Relaxed structures: In2Ga2PSb3

One point defect at a time was put into In2Ga2PSb3: Sb-on-P antisite; P-on-Ga antisite (next to 4 Sb). The perfect cell has 32 atoms. Its lattice was held, and the atoms relaxed.

In2Ga2PSb3 (Amm2), relaxed in r2SCAN:
{"group": "Amm2", "cell": {"a": 4.345, "b": 8.768, "c": 12.424}, "sites": [["Ga", "2a", 0, 0, 0.5112], ["Ga", "2a", 0, 0, 0.9999], ["In", "4e", 0.5, 0.2343, 0.7429], ["P", "2b", 0.5, 0, 0.6156], ["Sb", "2b", 0.5, 0, 0.1187], ["Sb", "4d", 0, 0.25, 0.3844]]}

In2Ga2PSb3 (Amm2), relaxed in PBEsol:
{"group": "Amm2", "cell": {"a": 4.325, "b": 8.736, "c": 12.347}, "sites": [["Ga", "2a", 0, 0, 0.5116], ["Ga", "2a", 0, 0, 0.9997], ["In", "4e", 0.5, 0.2341, 0.7428], ["P", "2b", 0.5, 0, 0.6155], ["Sb", "2b", 0.5, 0, 0.1189], ["Sb", "4d", 0, 0.2496, 0.3844]]}

A neutral Sb-on-P antisite in In2Ga2PSb3 (Amm2), 32-atom cell, relaxed in r2SCAN:
{"group": "Imm2", "cell": {"a": 8.768, "b": 17.38, "c": 12.424}, "sites": [["Ga", "4d", 0, 0.1248, 0.9996], ["Ga", "4d", 0, 0.1351, 0.4983], ["Ga", "4d", 0, 0.3743, 0.0007], ["Ga", "4d", 0, 0.375, 0.4846], ["In", "4c", 0.2351, 0.5, 0.2569], ["In", "4c", 0.2499, 0.5, 0.747], ["In", "8e", 0.2334, 0.2482, 0.2588], ["P", "2b", 0, 0.5, 0.3831], ["P", "4d", 0, 0.2513, 0.3852], ["Sb", "2a", 0, 0, 0.3857], ["Sb", "2a", 0, 0, 0.8812], ["Sb", "2b", 0, 0.5, 0.8829], ["Sb", "4d", 0, 0.2502, 0.8814], ["Sb", "8e", 0.247, 0.3734, 0.6118], ["Sb", "8e", 0.2474, 0.3731, 0.1193]]}

A neutral Sb-on-P antisite in In2Ga2PSb3 (Amm2), 32-atom cell, relaxed in PBEsol:
{"group": "Imm2", "cell": {"a": 8.736, "b": 17.299, "c": 12.347}, "sites": [["Ga", "4d", 0, 0.1248, 0.9999], ["Ga", "4d", 0, 0.1353, 0.4984], ["Ga", "4d", 0, 0.3743, 0.0007], ["Ga", "4d", 0, 0.3751, 0.4841], ["In", "4c", 0.2349, 0.5, 0.2571], ["In", "4c", 0.2499, 0, 0.247], ["In", "8e", 0.2331, 0.2481, 0.2591], ["P", "2b", 0, 0.5, 0.3831], ["P", "4d", 0, 0.2513, 0.3852], ["Sb", "2a", 0, 0, 0.386], ["Sb", "2a", 0, 0, 0.881], ["Sb", "2b", 0, 0.5, 0.8827], ["Sb", "4d", 0, 0.2501, 0.8811], ["Sb", "8e", 0.2466, 0.3732, 0.6117], ["Sb", "8e", 0.2475, 0.3731, 0.1194]]}

A neutral P-on-Ga antisite (next to 4 Sb) in In2Ga2PSb3 (Amm2), 32-atom cell, relaxed in r2SCAN:
{"group": "Imm2", "cell": {"a": 8.768, "b": 17.38, "c": 12.424}, "sites": [["Ga", "2a", 0, 0, 0.485], ["Ga", "2b", 0, 0.5, 0.0012], ["Ga", "2b", 0, 0.5, 0.4781], ["Ga", "4d", 0, 0.249, 0.485], ["Ga", "4d", 0, 0.2529, 0.0054], ["In", "8e", 0.2319, 0.1256, 0.2558], ["In", "8e", 0.2335, 0.3766, 0.2581], ["P", "2a", 0, 0, 0.0044], ["P", "4d", 0, 0.1241, 0.384], ["P", "4d", 0, 0.3739, 0.3842], ["Sb", "4c", 0.2424, 0.5, 0.6134], ["Sb", "4c", 0.2477, 0, 0.6153], ["Sb", "4d", 0, 0.1254, 0.8867], ["Sb", "4d", 0, 0.3758, 0.8795], ["Sb", "8e", 0.2459, 0.2487, 0.6172]]}

A neutral P-on-Ga antisite (next to 4 Sb) in In2Ga2PSb3 (Amm2), 32-atom cell, relaxed in PBEsol:
{"group": "Imm2", "cell": {"a": 8.736, "b": 17.299, "c": 12.347}, "sites": [["Ga", "2a", 0, 0, 0.4845], ["Ga", "2b", 0, 0.5, 0.0013], ["Ga", "2b", 0, 0.5, 0.4767], ["Ga", "4d", 0, 0.2488, 0.4843], ["Ga", "4d", 0, 0.2535, 0.006], ["In", "8e", 0.2311, 0.1256, 0.2555], ["In", "8e", 0.2337, 0.3768, 0.2588], ["P", "2a", 0, 0, 0.005], ["P", "4d", 0, 0.124, 0.3842], ["P", "4d", 0, 0.3736, 0.3843], ["Sb", "4c", 0.2425, 0.5, 0.6128], ["Sb", "4c", 0.2471, 0, 0.6152], ["Sb", "4d", 0, 0.1253, 0.8877], ["Sb", "4d", 0, 0.376, 0.8784], ["Sb", "8e", 0.2448, 0.2484, 0.6173]]}
